Computed properties of W3Ti2Al4 (C222)

W3Ti2Al4 was built from W3Cu2Al4 (C222; itself made from WAl2 by substitution) by replacing Cu by Ti.

VASP relaxed the cell in PBEsol, with PBE PAW potentials (Al, Ti_sv, W_sv), a 500 eV cutoff, Gaussian smearing of 0.1 eV. A copy was also relaxed with the machine-learned potential MACE-MPA-0.

Computing times, on virtual CPUs of a shared server
Method | k-points | One run
PBEsol (VASP) | 7×7×4 | 3.5 min on 1 CPU
MACE-MPA-0 | n/a | under 1 s on 1 CPU
One run is the wall time to compute the 9-atom cell from scratch, at fixed geometry with those k-points, plus any analysis of its bands, orbitals and charges, which differs between methods.

A machine-learned potential finds that this structure, once disturbed, distorts and gains at least 101 meV per atom. The density of states is a broadened average over interpolated bands, and can be 20% or more from the value at the Fermi level itself.

The crystal is orthorhombic (C222). Its primitive cell in JSON:
{"lattice_angstrom": [[2.4398, -4.1752, 0.0], [2.4398, 4.1752, 0.0], [0.0, 0.0, 6.8464]], "species": ["Al", "Al", "Al", "Al", "Ti", "Ti", "W", "W", "W"], "fractional": [[0.3407, 0.172, 0.6641], [0.172, 0.3407, 0.3359], [0.6593, 0.828, 0.6641], [0.828, 0.6593, 0.3359], [0.1718, 0.8282, 0.0], [0.8282, 0.1718, 0.0], [0.5, 0.5, 0.0], [0.5, 0.0, 0.3319], [0.0, 0.5, 0.6681]]}

Property | PBEsol | MACE-MPA-0
Formation energy (eV/atom) | 0.028 | −0.021
Volume per atom (Å³) | 15.50 | 15.60
Density of states at E_F (states/eV per atom) | 0.77 | n/a

It has no band gap in PBEsol, and the states at the Fermi level are mainly W d and Ti d. The force field EAM disagrees on the volume per atom, giving 17.56 Å³.

At 0 K, MACE-MPA-0 finds it unstable, with imaginary vibration at the zone centre (down to 62i cm⁻¹). In PBEsol it is unstable against its elements.